Relaxed structures: MoO3

The amount of V in MoO3 was varied, by putting it in place of one Mo atom in cells of 32 and 16 atoms. In each cell the atoms and the lattice relaxed.

MoO3 (Pnma), relaxed in rVV10:
{"group": "Pnma", "cell": {"a": 14.104, "b": 3.716, "c": 3.944}, "sites": [["Mo", "4c", 0.1052, 0.25, 0.0751], ["O", "4c", 0.0666, 0.75, 0.9992], ["O", "4c", 0.0889, 0.25, 0.5195], ["O", "4c", 0.2246, 0.25, 0.0343]]}

V substituting for Mo in MoO3 (Pnma), 12.5% V, spin-polarized, relaxed in rVV10:
32
Lattice="-0.0028 3.7099 3.8806 -0.0028 -3.7099 3.8806 14.2522 0 -0.0122" pbc="T T T"
Mo 8.637 0.927 1.678
O 10.322 0.927 1.761
O 13.019 -0.926 1.858
O 6.151 0.927 1.938
O 8.088 -0.926 1.95
O 1.204 0.927 1.977
O 3.921 -0.943 2.065
Mo 5.602 -0.931 2.187
Mo 12.758 -0.926 3.621
Mo 12.758 2.781 3.621
O 11.071 -0.859 3.747
O 11.071 2.713 3.747
O 8.334 -2.782 3.804
O 8.403 0.927 3.803
O 13.207 -2.782 3.874
O 0.977 -0.954 3.887
O 5.872 -0.943 3.949
O 13.336 0.927 3.889
O 0.977 2.809 3.887
O 5.872 2.798 3.949
O 3.126 -2.782 4.034
O 3.201 0.927 3.977
V 1.537 -2.782 4.11
Mo 1.514 0.927 4.111
Mo 8.633 0.927 5.569
O 13.016 -0.929 5.739
O 10.314 0.927 5.736
O 8.085 -0.929 5.831
O 6.164 0.927 5.784
O 3.919 -0.912 5.946
O 1.257 0.927 5.887
Mo 5.599 -0.924 6.067

V substituting for Mo in MoO3 (Pnma), 12.5% V, spin-polarized, relaxed in r2SCAN+rVV10:
32
Lattice="-0.0093 3.6607 3.8623 -0.0093 -3.6607 3.8623 13.8814 0 -0.0362" pbc="T T T"
Mo 8.395 0.915 1.632
O 10.06 0.915 1.74
O 12.679 -0.881 1.85
O 7.851 -0.915 1.925
O 6 0.915 1.919
O 3.798 -0.924 2.034
O 1.119 0.915 1.968
Mo 5.46 -0.918 2.184
Mo 12.42 -0.911 3.587
Mo 12.42 2.742 3.587
O 10.758 -0.85 3.721
O 10.758 2.68 3.721
O 8.115 -2.746 3.767
O 12.884 -2.746 3.817
O 8.184 0.915 3.767
O 0.97 -0.947 3.891
O 5.696 -0.936 3.918
O 13.004 0.915 3.901
O 0.97 2.777 3.891
O 5.696 2.767 3.918
V 1.495 -2.746 3.961
O 3.054 -2.746 3.977
O 3.127 0.915 3.956
Mo 1.47 0.915 4.124
Mo 8.388 0.915 5.505
O 12.669 -0.949 5.712
O 5.999 0.915 5.738
O 10.045 0.915 5.696
O 7.841 -0.916 5.787
O 3.789 -0.907 5.896
O 1.241 0.915 5.879
Mo 5.451 -0.912 6.046

V substituting for Mo in MoO3 (Pnma), 25% V, spin-polarized, relaxed in rVV10:
16
Lattice="0 3.6943 0 -0.0119 0 3.8948 14.1505 0 -0.0509" pbc="T T T"
O 13.24 0.924 -0.024
O 0.938 2.771 0.031
O 5.808 2.771 0.043
O 3.059 0.924 0.092
V 1.446 0.924 0.247
Mo 8.584 0.924 1.657
O 10.267 0.924 1.795
O 12.927 2.771 1.834
O 6.108 0.924 1.9
O 8.024 2.771 1.935
O 1.289 0.924 1.997
O 3.864 2.771 2.038
Mo 5.547 2.771 2.177
Mo 12.695 2.771 3.592
O 11.005 2.771 3.747
O 8.32 0.924 3.793

V substituting for Mo in MoO3 (Pnma), 25% V, spin-polarized, relaxed in r2SCAN+rVV10:
16
Lattice="0 3.6544 0 -0.0115 0 3.8627 13.7993 0 -0.0499" pbc="T T T"
O 12.931 0.914 -0.026
O 0.92 2.741 0.037
O 5.662 2.741 0.048
O 2.989 0.914 0.093
V 1.391 0.914 0.243
Mo 8.363 0.914 1.631
O 10.024 0.914 1.781
O 12.609 2.741 1.818
O 5.964 0.914 1.888
O 7.812 2.741 1.919
O 1.266 0.914 1.982
O 3.756 2.741 2.023
Mo 5.419 2.741 2.176
Mo 12.381 2.741 3.551
O 10.716 2.741 3.715
O 8.112 0.914 3.76
